Relaxed structures: SmIr2Si2

In SmIr2Si2, every Si atom was replaced by Ge or Sn. Each began in the structure of SmIr2Si2, and the atoms and the lattice relaxed within its symmetry.

SmIr2Si2 (I4/mmm), spin-polarized, relaxed in PBEsol (our DFT code):
{"group": "I4/mmm", "cell": {"a": 4.061, "c": 10.087}, "sites": [["Ir", "4d", 0, 0.5, 0.25], ["Si", "4e", 0, 0, 0.3754], ["Sm", "2a", 0, 0, 0]]}

SmIr2Si2 (I4/mmm), spin-polarized, relaxed in r2SCAN (our DFT code):
{"group": "I4/mmm", "cell": {"a": 4.1, "c": 10.163}, "sites": [["Ir", "4d", 0, 0.5, 0.25], ["Si", "4e", 0, 0, 0.3729], ["Sm", "2a", 0, 0, 0]]}

SmIr2Si2 (I4/mmm), spin-polarized, relaxed in HSE06 (our DFT code):
{"group": "I4/mmm", "cell": {"a": 4.093, "c": 10.268}, "sites": [["Ir", "4d", 0, 0.5, 0.25], ["Si", "4e", 0, 0, 0.3701], ["Sm", "2a", 0, 0, 0]]}

SmIr2Si2 (I4/mmm), spin-polarized, relaxed in HSEsol (our DFT code):
{"group": "I4/mmm", "cell": {"a": 4.065, "c": 10.169}, "sites": [["Ir", "4d", 0, 0.5, 0.25], ["Si", "4e", 0, 0, 0.3711], ["Sm", "2a", 0, 0, 0]]}

SmIr2Ge2 (I4/mmm), spin-polarized, relaxed in HSE06 (our DFT code):
{"group": "I4/mmm", "cell": {"a": 4.173, "c": 10.639}, "sites": [["Ge", "4e", 0, 0, 0.3711], ["Ir", "4d", 0, 0.5, 0.25], ["Sm", "2a", 0, 0, 0]]}

SmIr2Ge2 (I4/mmm), spin-polarized, relaxed in HSEsol (our DFT code):
{"group": "I4/mmm", "cell": {"a": 4.138, "c": 10.504}, "sites": [["Ge", "4e", 0, 0, 0.3725], ["Ir", "4d", 0, 0.5, 0.25], ["Sm", "2a", 0, 0, 0]]}

SmIr2Sn2 (I4/mmm), spin-polarized, unstable to distortion according to a learned potential, relaxed in r2SCAN (our DFT code):
{"group": "I4/mmm", "cell": {"a": 4.39, "c": 11.353}, "sites": [["Ir", "4d", 0, 0.5, 0.25], ["Sm", "2a", 0, 0, 0], ["Sn", "4e", 0, 0, 0.3734]]}

SmIr2Sn2 (I4/mmm), spin-polarized, unstable to distortion according to a learned potential, relaxed in TM (VASP):
{"group": "I4/mmm", "cell": {"a": 4.338, "c": 11.3}, "sites": [["Ir", "4d", 0, 0.5, 0.25], ["Sm", "2a", 0, 0, 0], ["Sn", "4e", 0, 0, 0.3762]]}

SmIr2Sn2 (I4/mmm), spin-polarized, unstable to distortion according to a learned potential, relaxed in HSE06 (our DFT code):
{"group": "I4/mmm", "cell": {"a": 4.397, "c": 11.434}, "sites": [["Ir", "4d", 0, 0.5, 0.25], ["Sm", "2a", 0, 0, 0], ["Sn", "4e", 0, 0, 0.3712]]}

SmIr2Sn2 (I4/mmm), spin-polarized, unstable to distortion according to a learned potential, relaxed in HSEsol (our DFT code):
{"group": "I4/mmm", "cell": {"a": 4.352, "c": 11.331}, "sites": [["Ir", "4d", 0, 0.5, 0.25], ["Sm", "2a", 0, 0, 0], ["Sn", "4e", 0, 0, 0.3723]]}
